Relaxed structures: Y2Th6P15Cl

A second Cl atom was put on P sites at different distances from the first, in Cl-doped YTh3P8. All runs used one cell of 24 atoms, in which the atoms and the lattice relaxed.

Y2Th6P15Cl (Cm), relaxed in r2SCAN:
{"group": "Cm", "cell": {"a": 14.37, "b": 7.687, "c": 11.769, "beta": 127.06}, "sites": [["Cl", "2a", 0.25, 0.5, 0.1605], ["P", "2a", 0.0883, 0, 0.3396], ["P", "2a", 0.0959, 0.5, 0.342], ["P", "2a", 0.2537, 0, 0.1613], ["P", "2a", 0.3972, 0.5, 0.9593], ["P", "2a", 0.3987, 0, 0.9597], ["P", "2a", 0.4431, 0.5, 0.5361], ["P", "2a", 0.4433, 0, 0.5365], ["P", "4b", 0.1502, 0.2498, 0.6585], ["P", "4b", 0.3211, 0.2507, 0.4614], ["P", "4b", 0.3538, 0.2487, 0.0384], ["P", "4b", 0.491, 0.246, 0.8426], ["Th", "2a", 0.1474, 0.5, 0.8413], ["Th", "2a", 0.1486, 0, 0.8501], ["Th", "2a", 0.298, 0, 0.6446], ["Th", "2a", 0.3018, 0.5, 0.6489], ["Th", "4b", 0.0998, 0.2427, 0.1626], ["Y", "4b", 0.451, 0.2411, 0.3465]]}

Y2Th6P15Cl (Cm), relaxed in PBEsol:
{"group": "Cm", "cell": {"a": 14.066, "b": 7.565, "c": 11.616, "beta": 126.76}, "sites": [["Cl", "2a", 0.2548, 0.5, 0.1647], ["P", "2a", 0.0886, 0, 0.3384], ["P", "2a", 0.0948, 0.5, 0.3403], ["P", "2a", 0.2571, 0, 0.1629], ["P", "2a", 0.4001, 0.5, 0.9564], ["P", "2a", 0.4021, 0, 0.9557], ["P", "2a", 0.4488, 0.5, 0.5393], ["P", "2a", 0.4502, 0, 0.5404], ["P", "4b", 0.1446, 0.2501, 0.6575], ["P", "4b", 0.3219, 0.2503, 0.4627], ["P", "4b", 0.3531, 0.2482, 0.0371], ["P", "4b", 0.4859, 0.2455, 0.8431], ["Th", "2a", 0.149, 0.5, 0.8474], ["Th", "2a", 0.1491, 0, 0.8529], ["Th", "2a", 0.2946, 0, 0.6401], ["Th", "2a", 0.2979, 0.5, 0.6445], ["Th", "4b", 0.1013, 0.2437, 0.1631], ["Y", "4b", 0.4497, 0.2429, 0.345]]}

YTh3P7Cl (P1), close pair, relaxed in r2SCAN:
24
Lattice="-0.1626 -8.0595 0.0928 7.0276 -3.8789 0.035 0.0676 3.9164 9.2605" pbc="T T T"
P 6.599 -6.993 0.29
Cl 6.041 -3.216 0.545
Th 1.677 -7.15 1.428
Cl 3.877 -5.229 1.47
P 3.899 -8.939 1.648
Th 2.014 -3.006 1.747
Y 5.514 -6.947 3.067
P 0.472 -5.093 3.138
P 0.499 -0.993 3.158
Y 5.586 -2.678 3.512
P 2.922 -6.882 4.354
P 3.008 -3.219 4.416
P 4.117 -4.987 5.053
P 4.42 -8.334 5.217
Th 1.572 -0.957 5.928
Th 1.312 -5.024 5.972
P 6.365 -2.985 6.202
P 5.979 -7.126 6.299
P 2.799 -2.963 7.79
P 2.71 1.181 7.808
Th 5.056 -1.15 7.927
Th 4.886 -5.007 8.1
P 0.733 -0.962 8.839
P 1.132 2.393 8.753

YTh3P7Cl (P1), close pair, relaxed in PBEsol:
24
Lattice="-0.1384 -7.9179 0.0932 6.904 -3.8295 0.0237 0.0409 3.8462 9.146" pbc="T T T"
P 6.451 -6.883 0.31
Cl 5.959 -3.129 0.521
Th 1.69 -7.014 1.407
Cl 3.856 -5.128 1.482
P 3.879 -8.795 1.648
Th 2.001 -2.954 1.7
Y 5.433 -6.827 3.07
P 0.487 -5.003 3.087
P 0.501 -0.965 3.091
Y 5.483 -2.676 3.426
P 2.835 -6.806 4.28
P 2.943 -3.149 4.372
P 4.1 -4.908 5.011
P 4.455 -0.376 5.041
Th 1.5 -0.972 5.829
Th 1.278 -4.952 5.893
P 6.187 -2.977 6.136
P 5.876 -6.983 6.17
P 2.711 -2.922 7.676
P 2.63 1.12 7.698
Th 4.925 -1.107 7.841
Th 4.801 -4.935 8
P 1.073 2.386 8.64
P 0.762 -0.938 8.733

YTh3P7Cl (Pm), middle pair, relaxed in r2SCAN:
{"group": "Pm", "cell": {"a": 7.413, "b": 3.921, "c": 9.181, "beta": 92.56}, "sites": [["Cl", "1a", 0.4395, 0, 0.1428], ["P", "1a", 0.4197, 0, 0.5224], ["P", "1a", 0.9031, 0, 0.343], ["P", "1a", 0.9468, 0, 0.9678], ["P", "1b", 0.0746, 0.5, 0.6691], ["P", "1b", 0.0894, 0.5, 0.0478], ["P", "1b", 0.5562, 0.5, 0.4496], ["P", "1b", 0.5887, 0.5, 0.839], ["Th", "1a", 0.2962, 0, 0.8337], ["Th", "1a", 0.7844, 0, 0.6535], ["Th", "1b", 0.7295, 0.5, 0.1525], ["Y", "1b", 0.1721, 0.5, 0.3789]]}

YTh3P7Cl (Pm), middle pair, relaxed in PBEsol:
{"group": "Pm", "cell": {"a": 7.251, "b": 3.845, "c": 9.085, "beta": 91.69}, "sites": [["Cl", "1a", 0.4241, 0, 0.1531], ["P", "1a", 0.4144, 0, 0.5287], ["P", "1a", 0.9055, 0, 0.3402], ["P", "1a", 0.9345, 0, 0.9631], ["P", "1b", 0.085, 0.5, 0.6658], ["P", "1b", 0.0857, 0.5, 0.0429], ["P", "1b", 0.5618, 0.5, 0.4538], ["P", "1b", 0.5963, 0.5, 0.841], ["Th", "1a", 0.298, 0, 0.8391], ["Th", "1a", 0.7899, 0, 0.6495], ["Th", "1b", 0.7242, 0.5, 0.1549], ["Y", "1b", 0.1806, 0.5, 0.3679]]}

YTh3P7Cl (Cm), far pair, relaxed in r2SCAN:
{"group": "Cm", "cell": {"a": 14.544, "b": 7.908, "c": 11.725, "beta": 127.99}, "sites": [["Cl", "2a", 0.2467, 0.5, 0.1521], ["Cl", "2a", 0.439, 0, 0.5308], ["P", "2a", 0.0881, 0, 0.3389], ["P", "2a", 0.1298, 0.5, 0.356], ["P", "2a", 0.2608, 0, 0.1716], ["P", "2a", 0.392, 0.5, 0.9807], ["P", "2a", 0.3947, 0, 0.9689], ["P", "2a", 0.4195, 0.5, 0.5235], ["P", "4b", 0.0029, 0.2575, 0.8344], ["P", "4b", 0.1631, 0.2451, 0.6591], ["P", "4b", 0.277, 0.3048, 0.4459], ["P", "4b", 0.3611, 0.2405, 0.0468], ["Th", "2a", 0.1507, 0.5, 0.8366], ["Th", "2a", 0.1522, 0, 0.8445], ["Th", "2a", 0.301, 0, 0.6439], ["Th", "2a", 0.3206, 0.5, 0.6849], ["Th", "4b", 0.0928, 0.2367, 0.1369], ["Y", "4b", 0.4556, 0.2523, 0.3607]]}

YTh3P7Cl (Cm), far pair, relaxed in PBEsol:
{"group": "Cm", "cell": {"a": 14.275, "b": 7.747, "c": 11.535, "beta": 127.44}, "sites": [["Cl", "2a", 0.2497, 0.5, 0.1545], ["Cl", "2a", 0.4407, 0, 0.5316], ["P", "2a", 0.0887, 0, 0.336], ["P", "2a", 0.1258, 0.5, 0.3533], ["P", "2a", 0.265, 0, 0.171], ["P", "2a", 0.3938, 0.5, 0.979], ["P", "2a", 0.3958, 0, 0.9649], ["P", "2a", 0.4238, 0.5, 0.5259], ["P", "4b", 0.163, 0.2441, 0.6617], ["P", "4b", 0.2785, 0.3004, 0.4456], ["P", "4b", 0.3577, 0.2399, 0.0483], ["P", "4b", 0.4991, 0.2413, 0.8338], ["Th", "2a", 0.15, 0, 0.8434], ["Th", "2a", 0.1504, 0.5, 0.8391], ["Th", "2a", 0.3004, 0, 0.6411], ["Th", "2a", 0.3177, 0.5, 0.6812], ["Th", "4b", 0.0942, 0.2387, 0.1386], ["Y", "4b", 0.4568, 0.2503, 0.3615]]}
